Monoclinic MgV2F10 from first principles

The starting structure is that of CaCr2F10 (C2), with Cr replaced by V, and Ca replaced by Mg.

Method
VASP relaxed the atoms and the lattice in PBE+U, with PBE PAW potentials (F, Mg, V_pv), a 520 eV cutoff, Gaussian smearing of 0.05 eV, U = 3.25 eV on V d and 5×3×2 k-points along the computed cell's own vectors. r2SCAN was run once at that geometry, with no U, from the same starting spins. The spins are collinear and spin–orbit coupling is left out, so no moment has an orbital part. An atom's moment is the part within a sphere round it, so the atoms' moments needn't add up to the cell's. In a test, such moments on V to Ni lay typically 0.2 to 0.4 μB from measured ordered moments. In a test, a search of spin orders like the one below ended with antiparallel spins for three in four known antiferromagnets, and with parallel ones for seven in eight ferromagnets.

Computing times, on virtual CPUs of a shared server
Method | k-points | Work | Runs | Total CPU time
PBE+U (VASP) | 5×3×2 | 1 cell of 26 atoms, relaxed | 10 | 7.9 h
r2SCAN (VASP) | 5×3×2 | 1 cell of 26 atoms, fixed geometry | 1 | 88 min
A total includes any relaxation, mostly from another method's geometry, and further runs for band edges, spin states, other properties or references, whose cells and meshes can differ.

A machine-learned potential finds that the relaxed structure, once disturbed, distorts and gains about 8 meV per atom or more. The PBE+U formation energy is against the pure elements, each relaxed by the same method but with no U on V. It includes the fitted corrections of Wang et al. (2021) that the Materials Project uses: −0.462 eV for each F and −1.700 eV for each V. In a test on known compounds, such values lay typically 0.05 eV per atom from measured enthalpies, and over 0.18 in one case of ten. It doesn't show whether the crystal is stable against other compounds.

Results
Property | Method and value
Net spin moment of the 26-atom cell | PBE+U gives 0.00 μB, r2SCAN gives 0.00 μB
Formation energy | PBE+U gives −3.196 eV/atom
Volume | PBE+U gives 14.42 Å³ per atom

In PBE+U the state given has antiparallel spins that cancel, and a gap at the computed k-points. Its spins started with sizes of 3 μB on V. The cell was doubled to hold this order. The crystal was first relaxed from a start with parallel spins, and two other patterns of signs were then tried at that geometry. The lower lay 8 meV per atom of V below the first state, so it was relaxed in its turn and is the one given. The first had parallel spins, with a net moment of 4.00 μB for this cell. So small a difference leaves the true order open. The relaxation kept the symmetry of the atoms and their starting spins. Any distortions of under 0.02 Å were then averaged out. The crystal started in the space group C2 and ended in C2/m. That change may belong to this one state at 0 K, and need not be seen in a sample.

Structure
The crystal is monoclinic (C2/m). Its 26-atom cell in fractional coordinates:
a, b, c = 5.331, 7.623, 10.48 Å; α, β, γ = 109.93°, 102.7°, 70.64°
F 0.0237 0.6216 0.8796
F 0.4796 0.3784 0.6172
F 0.9963 0.8646 0.6182
F 0.5069 0.1354 0.8786
F 0.5016 0.5 0.9984
F 0.5016 0 0.4984
F 0.9311 0.2089 0.8482
F 0.3666 0.7911 0.8541
F 0.1367 0.2089 0.6426
F 0.5721 0.7911 0.6485
F 0.5237 0.6216 0.3796
F 0.9796 0.3784 0.1172
F 0.4963 0.8646 0.1182
F 0.0069 0.1354 0.3786
F 0.0016 0.5 0.4984
F 0.0016 0 0.9984
F 0.4311 0.2089 0.3482
F 0.8666 0.7911 0.3541
F 0.6367 0.2089 0.1426
F 0.0721 0.7911 0.1485
Mg 0.2516 0 0.7484
Mg 0.7516 0 0.2484
V 0.2622 0.251 0.5023
V 0.241 0.749 0.9945
V 0.7622 0.251 0.0023
V 0.741 0.749 0.4945

Spin moments in μB, in the same order of atoms:
PBE+U: −0.04 −0.04 0.02 0.02 0.00 0.00 −0.01 0.01 0.01 −0.01 0.04 0.04 −0.02 −0.02 0.00 0.00 0.01 −0.01 −0.01 0.01 0.00 0.00 0.98 0.98 −0.98 −0.98
r2SCAN: −0.05 −0.05 0.02 0.02 0.00 0.00 −0.02 0.02 0.02 −0.02 0.05 0.05 −0.02 −0.02 0.00 0.00 0.02 −0.02 −0.02 0.02 0.00 0.00 0.96 0.96 −0.96 −0.96